Relaxed structures: KLiTa2O6

In KLiTa2O6, a fraction x of the Ta atoms was replaced by Nb. Every composition used one cell of 10 atoms with 2 of these sites, and the atoms and the lattice relaxed.

KLiTa2O6 (R3), relaxed in PBEsol (Quantum ESPRESSO):
{"group": "R3", "cell": {"a": 5.526, "c": 13.851}, "sites": [["K", "3a", 0, 0, 0.2479], ["Li", "3a", 0, 0, 0.7999], ["O", "9b", 0.1171, 0.3348, 0.0736], ["O", "9b", 0.1495, 0.8058, 0.5693], ["Ta", "3a", 0, 0, 0.0019], ["Ta", "3a", 0, 0, 0.498]]}

KLiTaNbO6 (R3), relaxed in PBEsol (Quantum ESPRESSO) (doubtful):
{"group": "R3", "cell": {"a": 5.546, "c": 13.917}, "sites": [["K", "3a", 0, 0, 0.7515], ["Li", "3a", 0, 0, 0.196], ["Nb", "3a", 0, 0, 0.9961], ["O", "9b", 0.0019, 0.4591, 0.2608], ["O", "9b", 0.0102, 0.5244, 0.7657], ["Ta", "3a", 0, 0, 0.5004]]}
